Relaxed structures: CrSb2

In CrSb2, a fraction x of the Cr atoms was replaced by W. Every composition used one cell of 12 atoms with 4 of these sites, and the atoms and the lattice relaxed.

CrSb2 (I4/mcm), spin-polarized, relaxed in r2SCAN (our DFT code):
{"group": "I4/mcm", "cell": {"a": 6.651, "c": 5.972}, "sites": [["Cr", "4a", 0, 0, 0.25], ["Sb", "8h", 0.1572, 0.3428, 0.5]]}

CrSb2 (I4/mcm), spin-polarized, relaxed in OFR2 (VASP):
{"group": "I4/mcm", "cell": {"a": 6.468, "c": 5.708}, "sites": [["Cr", "4a", 0, 0, 0.25], ["Sb", "8h", 0.1587, 0.3413, 0.5]]}

CrSb2 (I4/mcm), spin-polarized, relaxed in HSE06 (our DFT code):
{"group": "I4/mcm", "cell": {"a": 6.766, "c": 5.862}, "sites": [["Cr", "4a", 0, 0, 0.25], ["Sb", "8h", 0.1554, 0.3446, 0.5]]}

Cr3WSb8 (P422), spin-polarized, relaxed in PBEsol (our DFT code):
{"group": "P422", "cell": {"a": 6.47, "c": 5.717}, "sites": [["Cr", "1b", 0, 0, 0.5], ["Cr", "1c", 0.5, 0.5, 0], ["Cr", "1d", 0.5, 0.5, 0.5], ["Sb", "8p", 0.1614, 0.3452, 0.2438], ["W", "1a", 0, 0, 0]]}

Cr3WSb8 (P422), spin-polarized, relaxed in HSE06 (our DFT code):
{"group": "P422", "cell": {"a": 6.665, "c": 5.925}, "sites": [["Cr", "1b", 0, 0, 0.5], ["Cr", "1c", 0.5, 0.5, 0], ["Cr", "1d", 0.5, 0.5, 0.5], ["Sb", "8p", 0.1481, 0.3388, 0.2402], ["W", "1a", 0, 0, 0]]}

CrWSb4 (I422), spin-polarized, relaxed in r2SCAN (our DFT code):
{"group": "I422", "cell": {"a": 6.595, "c": 5.814}, "sites": [["Cr", "2b", 0, 0, 0.5], ["Sb", "8j", 0.1558, 0.3442, 0.25], ["W", "2a", 0, 0, 0]]}

CrWSb4 (I422), spin-polarized, relaxed in PBEsol (our DFT code):
{"group": "I422", "cell": {"a": 6.509, "c": 5.687}, "sites": [["Cr", "2b", 0, 0, 0.5], ["Sb", "8j", 0.1574, 0.3426, 0.25], ["W", "2a", 0, 0, 0]]}

CrWSb4 (I422), spin-polarized, relaxed in OFR2 (VASP):
{"group": "I422", "cell": {"a": 6.531, "c": 5.756}, "sites": [["Cr", "2b", 0, 0, 0.5], ["Sb", "8j", 0.1564, 0.3436, 0.25], ["W", "2a", 0, 0, 0]]}

CrWSb4 (I422), spin-polarized, relaxed in HSE06 (our DFT code):
{"group": "I422", "cell": {"a": 6.582, "c": 5.784}, "sites": [["Cr", "2b", 0, 0, 0.5], ["Sb", "8j", 0.1546, 0.3454, 0.25], ["W", "2a", 0, 0, 0]]}

CrW3Sb8 (P422), spin-polarized, not the ground state, relaxed in PBEsol (our DFT code):
{"group": "P422", "cell": {"a": 6.56, "c": 5.667}, "sites": [["Cr", "1b", 0, 0, 0.5], ["Sb", "8p", 0.1542, 0.3411, 0.2504], ["W", "1a", 0, 0, 0], ["W", "1c", 0.5, 0.5, 0], ["W", "1d", 0.5, 0.5, 0.5]]}

CrW3Sb8 (P422), spin-polarized, not the ground state, relaxed in HSE06 (our DFT code) (doubtful):
{"group": "P422", "cell": {"a": 6.504, "c": 6.019}, "sites": [["Cr", "1b", 0, 0, 0.5], ["Sb", "8p", 0.1619, 0.3508, 0.2358], ["W", "1a", 0, 0, 0], ["W", "1c", 0.5, 0.5, 0], ["W", "1d", 0.5, 0.5, 0.5]]}

WSb2 (I4/mcm), relaxed in OFR2 (VASP):
{"group": "I4/mcm", "cell": {"a": 6.579, "c": 5.731}, "sites": [["Sb", "8h", 0.1557, 0.3443, 0.5], ["W", "4a", 0, 0, 0.25]]}

WSb2 (I4/mcm), relaxed in HSE06 (our DFT code):
{"group": "I4/mcm", "cell": {"a": 6.572, "c": 5.709}, "sites": [["Sb", "8h", 0.1548, 0.3452, 0.5], ["W", "4a", 0, 0, 0.25]]}
